Relaxed structures: Pd2NiCd

In Pd2NiCd, the spins of the Ni atoms were started parallel, alternating in sign from one plane of Ni to the next, or absent. Indices refer to the conventional cell of the ordered crystal (Pmm2). On the hexagonal axes of the simpler crystal in which Ni and Cd aren't told apart, (001) is of the type {10-10}, (010) is of the type {0001} and (100) is of the type {11-20}. The atoms, the lattice and the sizes of the moments relaxed in each state.

Pd2NiCd (Pmm2), spins ferromagnetic, relaxed in LDA (GPAW):
{"group": "Pmm2", "cell": {"a": 2.765, "b": 4.367, "c": 4.659}, "sites": [["Cd", "1b", 0, 0.5, 0.9974], ["Ni", "1d", 0.5, 0.5, 0.4916], ["Pd", "1a", 0, 0, 0.3486], ["Pd", "1c", 0.5, 0, 0.8291]]}

Pd2NiCd (Pmm2), spins alternating (001) planes, relaxed in LDA (GPAW):
{"group": "Pmm2", "cell": {"a": 2.765, "b": 4.368, "c": 4.658}, "sites": [["Cd", "1b", 0, 0.5, 0.9974], ["Ni", "1d", 0.5, 0.5, 0.4917], ["Pd", "1a", 0, 0, 0.3486], ["Pd", "1c", 0.5, 0, 0.829]]}

Pd2NiCd (Pmm2), spins alternating (010) planes, relaxed in LDA (GPAW):
{"group": "Pmm2", "cell": {"a": 2.768, "b": 4.368, "c": 4.651}, "sites": [["Cd", "1b", 0, 0.5, 0.0032], ["Ni", "1d", 0.5, 0.5, 0.5092], ["Pd", "1a", 0, 0, 0.6507], ["Pd", "1c", 0.5, 0, 0.1702]]}

Pd2NiCd (Pmm2), no spin, relaxed in LDA (GPAW):
{"group": "Pmm2", "cell": {"a": 2.768, "b": 4.368, "c": 4.651}, "sites": [["Cd", "1b", 0, 0.5, 0.9968], ["Ni", "1d", 0.5, 0.5, 0.4908], ["Pd", "1a", 0, 0, 0.3493], ["Pd", "1c", 0.5, 0, 0.8297]]}
